Monoclinic NbMo3W2CN5 from first principles

This crystal was built from NbW5CN5 (Pm; itself made from WN by substitution) by replacing 60% of the W by Mo in an ordered pattern.

How was it computed?
Our DFT code relaxed the cell in r2SCAN, with our DFT code's soft PAW datasets, plane waves to 500 eV, Gaussian smearing of 0.1 eV. A copy was also relaxed with the hybrid HSE06 (our DFT code), PBEsol (our DFT code) and the machine-learned potential PET-MAD-S 1.6.

Computing times, on virtual CPUs of a shared AMD EPYC server
Method | k-points | One run
r2SCAN (our DFT code) | 7×12×4 | 2.2 min on 1 CPU
r2SCAN (VASP) | 7×12×4 | not given
PBEsol (our DFT code) | 7×12×4 | 92 s on 1 CPU
MS-B86bl (VASP) | 7×12×4 | not given
r2SCAN+SOC (our DFT code) | 7×12×4 | 2.4 min on 2 CPUs
HSE06 (our DFT code) | 7×11×4 | 79 s on 6 CPUs
PET-MAD-S 1.6 | n/a | under 1 s on 1 CPU
One run is the wall time to compute the 12-atom cell from scratch, at fixed geometry with those k-points, plus any analysis of its bands, orbitals and charges, which differs between methods.

The formation energy's elemental references include diamond-cubic C. HSE06 tends to make a metal's bands too wide and its moments too large, so a GGA is often nearer to measurement. The density of states is a broadened average over interpolated bands, and can be 20% or more from the value at the Fermi level itself.

Where are the atoms?
The crystal is monoclinic (Pm). Its primitive cell in extended XYZ format, in Å:
12
Lattice="5.0038 0 -0.0053 0 2.8887 0 -0.009 0 8.5343" pbc="T T T"
C 4.198 1.444 5.654
N 4.147 1.444 0.021
N 4.161 1.444 2.868
N 1.691 0 0.049
N 1.663 0 2.81
N 1.643 0 5.658
Nb 2.489 1.444 7.099
Mo 4.988 0 1.402
Mo 4.985 0 7.095
Mo 2.53 1.444 4.272
W 4.989 0 4.262
W 2.502 1.444 1.439

What does the calculation predict?
Property | r2SCAN | HSE06 | PBEsol | PET-MAD-S 1.6
Formation energy (eV/atom) | −0.502 | −0.394 | −0.572 | −0.486
Volume per atom (Å³) | 10.28 | 10.09 | 10.11 | 10.31
Bulk modulus (GPa) | n/a | n/a | n/a | 283
Density of states within 0.4 eV of E_F (states/eV per atom) | 0.41 | 0.34 | 0.41 | n/a

It has no band gap in r2SCAN, and the states at the Fermi level are mainly Mo d and W d. It has none in HSE06 either.

What is known of its stability?
At 0 K, PET-MAD-S 1.6 finds no imaginary vibration in a supercell of 48 atoms. Its r2SCAN energy of mixing from NbW5CN5 and NbMo5CN5 in the Pm structure is −14 meV/atom.